Relaxed structures: Zr2NbVN4

In Zr2NbVN4, every Nb atom was replaced by Ru or Ta. Each began in the structure of Zr2NbVN4, and the atoms and the lattice relaxed within its symmetry.

Zr2NbVN4 (P3m1), relaxed in PBEsol (our DFT code):
{"group": "P3m1", "cell": {"a": 3.014, "c": 10.762}, "sites": [["N", "1a", 0, 0, 0.0073], ["N", "1a", 0, 0, 0.2345], ["N", "1a", 0, 0, 0.4974], ["N", "1a", 0, 0, 0.7599], ["Nb", "1c", "2/3", "1/3", 0.8822], ["V", "1b", "1/3", "2/3", 0.125], ["Zr", "1b", "1/3", "2/3", 0.6246], ["Zr", "1c", "2/3", "1/3", 0.369]]}

Zr2NbVN4 (P3m1), relaxed in LDA (VASP):
{"group": "P3m1", "cell": {"a": 3.004, "c": 10.725}, "sites": [["N", "1a", 0, 0, 0.0089], ["N", "1a", 0, 0, 0.2349], ["N", "1a", 0, 0, 0.497], ["N", "1a", 0, 0, 0.7586], ["Nb", "1c", "2/3", "1/3", 0.8823], ["V", "1b", "1/3", "2/3", 0.1254], ["Zr", "1b", "1/3", "2/3", 0.6241], ["Zr", "1c", "2/3", "1/3", 0.3688]]}

Zr2NbVN4 (P3m1), relaxed in TPSS (VASP):
{"group": "P3m1", "cell": {"a": 3.048, "c": 10.889}, "sites": [["N", "1a", 0, 0, 0.0088], ["N", "1a", 0, 0, 0.2364], ["N", "1a", 0, 0, 0.4972], ["N", "1a", 0, 0, 0.7572], ["Nb", "1c", "2/3", "1/3", 0.8818], ["V", "1b", "1/3", "2/3", 0.1255], ["Zr", "1b", "1/3", "2/3", 0.6236], ["Zr", "1c", "2/3", "1/3", 0.3695]]}

Zr2NbVN4 (P3m1), relaxed in MS-B86bl (VASP):
{"group": "P3m1", "cell": {"a": 3.04, "c": 10.854}, "sites": [["N", "1a", 0, 0, 0.0064], ["N", "1a", 0, 0, 0.2358], ["N", "1a", 0, 0, 0.4978], ["N", "1a", 0, 0, 0.7593], ["Nb", "1c", "2/3", "1/3", 0.8817], ["V", "1b", "1/3", "2/3", 0.125], ["Zr", "1b", "1/3", "2/3", 0.6243], ["Zr", "1c", "2/3", "1/3", 0.3698]]}

Zr2RuVN4 (P3m1), unstable to distortion according to a learned potential, relaxed in PBEsol (our DFT code):
{"group": "P3m1", "cell": {"a": 3.018, "c": 10.658}, "sites": [["N", "1a", 0, 0, 0.0188], ["N", "1a", 0, 0, 0.2345], ["N", "1a", 0, 0, 0.4978], ["N", "1a", 0, 0, 0.7705], ["Ru", "1c", "2/3", "1/3", 0.8641], ["V", "1b", "1/3", "2/3", 0.1194], ["Zr", "1b", "1/3", "2/3", 0.6276], ["Zr", "1c", "2/3", "1/3", 0.3674]]}

Zr2RuVN4 (P3m1), unstable to distortion according to a learned potential, relaxed in LDA (VASP):
{"group": "P3m1", "cell": {"a": 3.002, "c": 10.584}, "sites": [["N", "1a", 0, 0, 0.0173], ["N", "1a", 0, 0, 0.2337], ["N", "1a", 0, 0, 0.4979], ["N", "1a", 0, 0, 0.7709], ["Ru", "1c", "2/3", "1/3", 0.8664], ["V", "1b", "1/3", "2/3", 0.1188], ["Zr", "1b", "1/3", "2/3", 0.628], ["Zr", "1c", "2/3", "1/3", 0.3671]]}

Zr2RuVN4 (P3m1), unstable to distortion according to a learned potential, relaxed in TPSS (VASP):
{"group": "P3m1", "cell": {"a": 3.047, "c": 10.767}, "sites": [["N", "1a", 0, 0, 0.0187], ["N", "1a", 0, 0, 0.2357], ["N", "1a", 0, 0, 0.4979], ["N", "1a", 0, 0, 0.7687], ["Ru", "1c", "2/3", "1/3", 0.8643], ["V", "1b", "1/3", "2/3", 0.1193], ["Zr", "1b", "1/3", "2/3", 0.6277], ["Zr", "1c", "2/3", "1/3", 0.3676]]}

Zr2RuVN4 (P3m1), unstable to distortion according to a learned potential, relaxed in MS-B86bl (VASP):
{"group": "P3m1", "cell": {"a": 3.048, "c": 10.765}, "sites": [["N", "1a", 0, 0, 0.0196], ["N", "1a", 0, 0, 0.2365], ["N", "1a", 0, 0, 0.498], ["N", "1a", 0, 0, 0.7688], ["Ru", "1c", "2/3", "1/3", 0.8627], ["V", "1b", "1/3", "2/3", 0.1195], ["Zr", "1b", "1/3", "2/3", 0.627], ["Zr", "1c", "2/3", "1/3", 0.368]]}

Zr2TaVN4 (P3m1), relaxed in PBEsol (our DFT code):
{"group": "P3m1", "cell": {"a": 3.011, "c": 10.784}, "sites": [["N", "1a", 0, 0, 0.0059], ["N", "1a", 0, 0, 0.2343], ["N", "1a", 0, 0, 0.4977], ["N", "1a", 0, 0, 0.7607], ["Ta", "1c", "2/3", "1/3", 0.8822], ["V", "1b", "1/3", "2/3", 0.1257], ["Zr", "1b", "1/3", "2/3", 0.6244], ["Zr", "1c", "2/3", "1/3", 0.3691]]}

Zr2TaVN4 (P3m1), relaxed in LDA (VASP):
{"group": "P3m1", "cell": {"a": 2.996, "c": 10.733}, "sites": [["N", "1a", 0, 0, 0.0062], ["N", "1a", 0, 0, 0.2341], ["N", "1a", 0, 0, 0.4975], ["N", "1a", 0, 0, 0.7608], ["Ta", "1c", "2/3", "1/3", 0.8825], ["V", "1b", "1/3", "2/3", 0.1256], ["Zr", "1b", "1/3", "2/3", 0.6246], ["Zr", "1c", "2/3", "1/3", 0.3687]]}

Zr2TaVN4 (P3m1), relaxed in TPSS (VASP):
{"group": "P3m1", "cell": {"a": 3.038, "c": 10.895}, "sites": [["N", "1a", 0, 0, 0.0057], ["N", "1a", 0, 0, 0.2354], ["N", "1a", 0, 0, 0.4979], ["N", "1a", 0, 0, 0.7598], ["Ta", "1c", "2/3", "1/3", 0.8818], ["V", "1b", "1/3", "2/3", 0.1257], ["Zr", "1b", "1/3", "2/3", 0.6242], ["Zr", "1c", "2/3", "1/3", 0.3695]]}

Zr2TaVN4 (P3m1), relaxed in MS-B86bl (VASP):
{"group": "P3m1", "cell": {"a": 3.035, "c": 10.877}, "sites": [["N", "1a", 0, 0, 0.005], ["N", "1a", 0, 0, 0.2354], ["N", "1a", 0, 0, 0.4982], ["N", "1a", 0, 0, 0.7603], ["Ta", "1c", "2/3", "1/3", 0.8816], ["V", "1b", "1/3", "2/3", 0.1256], ["Zr", "1b", "1/3", "2/3", 0.6241], ["Zr", "1c", "2/3", "1/3", 0.3699]]}

Zr2RuVN4 (P3m1), held on the lattice of Zr2NbVN4, relaxed in r2SCAN (our DFT code):
{"group": "P3m1", "cell": {"a": 3.035, "c": 10.853}, "sites": [["N", "1a", 0, 0, 0.0211], ["N", "1a", 0, 0, 0.2364], ["N", "1a", 0, 0, 0.4973], ["N", "1a", 0, 0, 0.7692], ["Ru", "1c", "2/3", "1/3", 0.8627], ["V", "1b", "1/3", "2/3", 0.1193], ["Zr", "1b", "1/3", "2/3", 0.6264], ["Zr", "1c", "2/3", "1/3", 0.3675]]}

Zr2RuVN4 (P3m1), held on the lattice of Zr2NbVN4, relaxed in PBEsol (our DFT code):
{"group": "P3m1", "cell": {"a": 3.014, "c": 10.762}, "sites": [["N", "1a", 0, 0, 0.0198], ["N", "1a", 0, 0, 0.2346], ["N", "1a", 0, 0, 0.4974], ["N", "1a", 0, 0, 0.7704], ["Ru", "1c", "2/3", "1/3", 0.8634], ["V", "1b", "1/3", "2/3", 0.12], ["Zr", "1b", "1/3", "2/3", 0.627], ["Zr", "1c", "2/3", "1/3", 0.3673]]}

Zr2RuVN4 (P3m1), held on the lattice of Zr2NbVN4, relaxed in LDA (VASP):
{"group": "P3m1", "cell": {"a": 3.004, "c": 10.726}, "sites": [["N", "1a", 0, 0, 0.0189], ["N", "1a", 0, 0, 0.2341], ["N", "1a", 0, 0, 0.4974], ["N", "1a", 0, 0, 0.7708], ["Ru", "1c", "2/3", "1/3", 0.8649], ["V", "1b", "1/3", "2/3", 0.1196], ["Zr", "1b", "1/3", "2/3", 0.6272], ["Zr", "1c", "2/3", "1/3", 0.3671]]}

Zr2RuVN4 (P3m1), held on the lattice of Zr2NbVN4, relaxed in TPSS (VASP):
{"group": "P3m1", "cell": {"a": 3.048, "c": 10.889}, "sites": [["N", "1a", 0, 0, 0.0201], ["N", "1a", 0, 0, 0.236], ["N", "1a", 0, 0, 0.4976], ["N", "1a", 0, 0, 0.7684], ["Ru", "1c", "2/3", "1/3", 0.8632], ["V", "1b", "1/3", "2/3", 0.1199], ["Zr", "1b", "1/3", "2/3", 0.6271], ["Zr", "1c", "2/3", "1/3", 0.3677]]}

Zr2RuVN4 (P3m1), held on the lattice of Zr2NbVN4, relaxed in MS-B86bl (VASP):
{"group": "P3m1", "cell": {"a": 3.04, "c": 10.854}, "sites": [["N", "1a", 0, 0, 0.0206], ["N", "1a", 0, 0, 0.2365], ["N", "1a", 0, 0, 0.4974], ["N", "1a", 0, 0, 0.7686], ["Ru", "1c", "2/3", "1/3", 0.8623], ["V", "1b", "1/3", "2/3", 0.1204], ["Zr", "1b", "1/3", "2/3", 0.6264], ["Zr", "1c", "2/3", "1/3", 0.3678]]}
